Relaxed structures: TiCoNiSi6

In TiCoNiSi6 at 2.5 GPa, every Ti atom was replaced by Hf or W. Each began in the structure of TiCoNiSi6, and the atoms and the lattice relaxed at 2.5 GPa within its symmetry.

HfCoNiSi6 (P3m1), at 2.5 GPa, relaxed in PBE (VASP):
{"group": "P3m1", "cell": {"a": 3.694, "c": 11.033}, "sites": [["Co", "1b", "1/3", "2/3", 0.9782], ["Hf", "1a", 0, 0, 0.3332], ["Ni", "1c", "2/3", "1/3", 0.6881], ["Si", "1a", 0, 0, 0.0636], ["Si", "1a", 0, 0, 0.5984], ["Si", "1b", "1/3", "2/3", 0.1813], ["Si", "1b", "1/3", "2/3", 0.772], ["Si", "1c", "2/3", "1/3", 0.4821], ["Si", "1c", "2/3", "1/3", 0.9031]]}

WCoNiSi6 (P3m1), at 2.5 GPa, relaxed in PBE (VASP):
{"group": "P3m1", "cell": {"a": 3.703, "c": 10.48}, "sites": [["Co", "1b", "1/3", "2/3", 0.9858], ["Ni", "1c", "2/3", "1/3", 0.6801], ["Si", "1a", 0, 0, 0.0715], ["Si", "1a", 0, 0, 0.591], ["Si", "1b", "1/3", "2/3", 0.2007], ["Si", "1b", "1/3", "2/3", 0.7682], ["Si", "1c", "2/3", "1/3", 0.4616], ["Si", "1c", "2/3", "1/3", 0.9071], ["W", "1a", 0, 0, 0.3341]]}
